Monoclinic RuPd3Si4 from first principles

RuPd3Si4 was derived from IrPd3Ge4 (Pm) by replacing Ir by Ru, then replacing Ge by Si.

VASP relaxed the cell in r2SCAN, with PBE PAW potentials (Si, Ru_pv, Pd), a 500 eV cutoff, Gaussian smearing of 0.1 eV. That geometry also served for the hybrid HSE06 (VASP). A copy was also relaxed with PBEsol (VASP) and the machine-learned potential PET-MAD-S 1.6.

Computing times, on virtual CPUs of a shared Intel Xeon server
Method | k-points | One run
r2SCAN (VASP) | 7×12×6 | not given
r2SCAN (GPAW) | 7×12×6 | 5.3 min on 8 CPUs
PBEsol (VASP) | 7×12×6 | not given
revTPSS (VASP) | 7×12×6 | not given
HSE06 (VASP) | 6×10×6 | not given
PET-MAD-S 1.6 | n/a | under 1 s on 1 CPU
One run is the wall time to compute the 8-atom cell from scratch, at fixed geometry with those k-points, plus any analysis of its bands, orbitals and charges, which differs between methods. HSE06 (VASP) takes its exact exchange from every second k-point along each axis.

HSE06 tends to make a metal's bands too wide and its moments too large, so a GGA is often nearer to measurement. The density of states is a broadened average over interpolated bands, and can be 20% or more from the value at the Fermi level itself.

The crystal is monoclinic (Pm). Its primitive cell in POSCAR format:
RuPd3Si4
1.0
5.6531 0 -0.001
0 3.2007 0
-0.0073 0 6.3389
Si Pd Ru
4 3 1
Direct
0.6813 0 0.2461
0.1719 0 0.6369
0.8263 0.5 0.7568
0.3068 0.5 0.1226
0.5025 0 0.8805
0.9972 0.5 0.391
0.4985 0.5 0.4909
0.0013 0 0.9988

At 0 K, PET-MAD-S 1.6 finds no imaginary vibration in a supercell of 16 atoms.

Formation energy (eV/atom): r2SCAN gives −0.569, PBEsol gives −0.659, PET-MAD-S 1.6 gives −0.549
Volume per atom (Å³): r2SCAN gives 14.34, PBEsol gives 14.11, PET-MAD-S 1.6 gives 14.31
Bulk modulus (GPa): PET-MAD-S 1.6 gives 157
Density of states within 0.4 eV of E_F (states/eV per atom): r2SCAN gives 0.27, HSE06 gives 0.19, PBEsol gives 0.28

It has no band gap in r2SCAN, and the states at the Fermi level are mainly Ru d and Pd d. It has none in HSE06 either.